Relaxed structures: Bi2Sb2SeTe5

Sheets with different numbers of (100) layers were taken from layered Bi2Sb2SeTe5, stacked as in the bulk. Indices refer to the conventional cell of the ordered crystal (Cm). On the hexagonal axes of the simpler crystal in which Se and Te aren't told apart, (100) is of the type {0001}. Each sheet stands free in vacuum, and its atoms and in-plane lattice relaxed.

A sheet of Bi2Sb2SeTe5 (Cm), 1 layer, relaxed in PBE+D3(BJ) (VASP):
10
Lattice="4.2527 0 0 0 7.3639 0 0 0 20.4168" pbc="T T F"
Te 2.126 6.142 6.46
Te 0 2.434 6.594
Sb 0 4.953 8.199
Sb 2.126 1.16 8.28
Te 2.126 3.678 10.108
Se 0 7.363 10.091
Bi 2.126 6.213 12.024
Bi 0 2.405 12.139
Te 0 4.938 13.795
Te 2.126 1.215 13.96

A sheet of Bi2Sb2SeTe5 (Cm), 2 layers, relaxed in PBE+D3(BJ) (VASP):
20
Lattice="4.2667 0 0 0 7.3868 0 0 0 30.3683" pbc="T T F"
Te 2.133 6.168 6.438
Te 0 2.44 6.572
Sb 0 4.974 8.162
Sb 2.133 1.169 8.255
Te 2.133 3.698 10.068
Se 0 7.379 10.061
Bi 2.133 6.227 11.992
Bi 0 2.413 12.069
Te 0 4.939 13.765
Te 2.133 1.231 13.902
Te 0 7.378 16.469
Te 2.133 3.683 16.579
Sb 2.133 6.196 18.215
Sb 0 2.396 18.266
Se 2.133 1.234 20.076
Te 0 4.911 20.098
Bi 0 0.067 22.002
Bi 2.133 3.636 22.127
Te 2.133 6.183 23.769
Te 0 2.44 23.934
